Trigonal InBi2FeO6 from first principles

This crystal was built from ScBi2FeO6 (R3; itself made from BiFeO3 by substitution) by replacing Sc by In.

Method
VASP relaxed the cell in PBEsol, with PBE PAW potentials (O, Fe, In_d, Bi_d), a 520 eV cutoff, Gaussian smearing of 0.1 eV. A copy was also relaxed with the machine-learned potential PET-OMat-S.

Computing times, on virtual CPUs of a shared server
Method | k-points | One run
PBEsol (VASP) | 7×7×7 | 2.1 min on 8 CPUs
PET-OMat-S | n/a | under 1 s on 1 CPU
One run is the wall time to compute the 10-atom cell from scratch, at fixed geometry with those k-points, plus any analysis of its bands, orbitals and charges, which differs between methods.

Spin-orbit coupling is left out of the properties listed below, though the crystal holds Bi. In PBEsol, the conduction edge lies off the points of symmetry and was only roughly located, which at times puts the electron mass 10% or more off. The spins were started parallel, and another order may lie lower.

Structure
The crystal is trigonal (R3). Its primitive cell in fractional coordinates:
a, b, c = 5.768, 5.768, 5.768 Å; α, β, γ = 59.32°, 59.32°, 59.32°
O 0.0666 0.8772 0.4142
O 0.8772 0.4142 0.0666
O 0.4142 0.0666 0.8772
O 0.5396 0.9369 0.3707
O 0.9369 0.3707 0.5396
O 0.3707 0.5396 0.9369
In 0.723 0.723 0.723
Fe 0.2238 0.2238 0.2238
Bi 0.4998 0.4998 0.4998
Bi 0.002 0.002 0.002

In has 6 O at 2.11 to 2.25 Å; Fe has 6 O at 1.96 to 2.15 Å; Bi has 6 O at 2.28 to 2.49 Å.

Properties
Property | Method and value
Band gap (eV) | PBEsol gives 0.74
Formation energy (eV/atom) | PBEsol gives −1.346
Spin moment per atom (μB) | PBEsol gives 0.50
Volume per atom (Å³) | PBEsol gives 13.36, PET-OMat-S gives 13.92
Bulk modulus (GPa) | PET-OMat-S gives 99
Harmonic-mean electron mass (m_e) | PBEsol gives 2.080

In PBEsol the valence edge is mainly O p and Fe d; the conduction edge is mainly Fe d. Local-orbital PBE in the program CP2K disagrees on the band gap, giving 1.06 eV.

Stability
At 0 K, PET-OMat-S finds no imaginary vibration in a supercell of 80 atoms.